Relaxed structures: TiTaSi4

A uniaxial stress strained TiTaSi4 along [010]. Positive strain is tensile. Indices refer to the conventional cell of the ordered crystal (Amm2). The atoms and the rest of the lattice relaxed, so that the only stress is the imposed one.

TiTaSi4 (Amm2), -0.5% uniaxial strain along [010], relaxed in PBEsol (VASP):
{"group": "Amm2", "cell": {"a": 3.578, "b": 3.51, "c": 13.601}, "sites": [["Si", "2a", 0, 0, 0.2455], ["Si", "2a", 0, 0, 0.5647], ["Si", "2b", 0.5, 0, 0.446], ["Si", "2b", 0.5, 0, 0.7468], ["Ta", "2a", 0, 0, 0.8933], ["Ti", "2b", 0.5, 0, 0.1036]]}

TiTaSi4 (Amm2), +0.5% uniaxial strain along [010], relaxed in PBEsol (VASP):
{"group": "Amm2", "cell": {"a": 3.568, "b": 3.545, "c": 13.55}, "sites": [["Si", "2a", 0, 0, 0.246], ["Si", "2a", 0, 0, 0.5652], ["Si", "2b", 0.5, 0, 0.4455], ["Si", "2b", 0.5, 0, 0.7464], ["Ta", "2a", 0, 0, 0.8937], ["Ti", "2b", 0.5, 0, 0.1033]]}

TiTaSi4 (Amm2), +1% uniaxial strain along [010], relaxed in PBEsol (VASP):
{"group": "Amm2", "cell": {"a": 3.563, "b": 3.563, "c": 13.525}, "sites": [["Si", "2a", 0, 0, 0.4346], ["Si", "2a", 0, 0, 0.7538], ["Si", "2b", 0.5, 0, 0.2538], ["Si", "2b", 0.5, 0, 0.5548], ["Ta", "2a", 0, 0, 0.1062], ["Ti", "2b", 0.5, 0, 0.8969]]}

TiTaSi4 (Amm2), +1% uniaxial strain along [010], other dimensions held, relaxed in PBEsol (VASP):
{"group": "Amm2", "cell": {"a": 3.573, "b": 3.563, "c": 13.576}, "sites": [["Si", "2a", 0, 0, 0.4349], ["Si", "2a", 0, 0, 0.7538], ["Si", "2b", 0.5, 0, 0.2536], ["Si", "2b", 0.5, 0, 0.5546], ["Ta", "2a", 0, 0, 0.1064], ["Ti", "2b", 0.5, 0, 0.8967]]}
